RhCo6 (C2/m)

The starting structure is that of Co (Fm-3m), with 1/7 of the Co replaced by Rh in one ordered arrangement.

VASP relaxed the cell in r2SCAN, with PBE PAW potentials (Co, Rh_pv), a 450 eV cutoff, Gaussian smearing of 0.1 eV. That geometry also served for TM (VASP). A copy was also relaxed with PBEsol (VASP) and the machine-learned potential PET-OMat-S.

Computing times, on virtual CPUs of a shared Intel Xeon server
Method | k-points | One run
r2SCAN (VASP) | 15×15×7 | not given
r2SCAN (GPAW) | 15×15×7 | 99 min on 8 CPUs
PBEsol (VASP) | 15×15×7 | not given
TM (VASP) | 15×15×7 | not given
PET-OMat-S | n/a | under 1 s on 1 CPU
PBEsol+DMFT (w2dynamics) | 14×14×6 | not given
One run is the wall time to compute the 7-atom cell from scratch, at fixed geometry with those k-points, plus any analysis of its bands, orbitals and charges, which differs between methods. DMFT's k-points and times are for primitive cells, which can have fewer atoms, and one run covers its bands and all the iterations of its loop.

r2SCAN tends to overstate a metal's moments. TM is Tao and Mo's meta-GGA, which comes from an expansion of the density matrix. The density of states is a broadened average over interpolated bands, and can be 20% or more from the value at the Fermi level itself. The spins were started parallel, and another order may lie lower. The k-mesh alone can make changes of about 3% in the density of states, so its trend here is hardly resolved.

Property | r2SCAN | PBEsol | PET-OMat-S | TM
Formation energy (eV/atom) | −0.003 | 0.054 | 0.039 | n/a
Spin moment per atom (μB) | 1.74 | 1.48 | n/a | 1.62
Volume per atom (Å³) | 11.42 | 10.95 | 11.44 | n/a
Bulk modulus (GPa) | n/a | n/a | 167 | n/a
Density of states at E_F (states/eV per atom) | 0.77 | 1.25 | n/a | 1.05

It has no band gap in r2SCAN, and the states at the Fermi level are mainly Co d. Dynamical mean-field theory (PBEsol+DMFT in w2dynamics; U = 7.3 eV and J = 0.88 eV on Co d; U = 4.5 eV and J = 0.67 eV on Rh d) describes the paramagnet at 600 K. Such results depend on U and J. The paramagnet is a Fermi liquid. It has a mass enhancement of 2.4 and unscreened d moments of up to 0.9 μB.

At 0 K, PET-OMat-S finds no imaginary vibration in a supercell of 28 atoms.

The crystal is monoclinic (C2/m). Its primitive cell in extended XYZ format, in Å:
7
Lattice="-2.5569 0 0 1.2784 5.4452 0.0045 0 -2.2528 -5.7459" pbc="T T T"
Co 0 2.262 -2.029
Co -1.278 0.93 -3.713
Co 0 -0.517 -5.355
Co -1.278 0.313 -1.186
Co 0 2.88 -4.555
Co -1.278 3.709 -0.387
Rh 0 -1.126 -2.873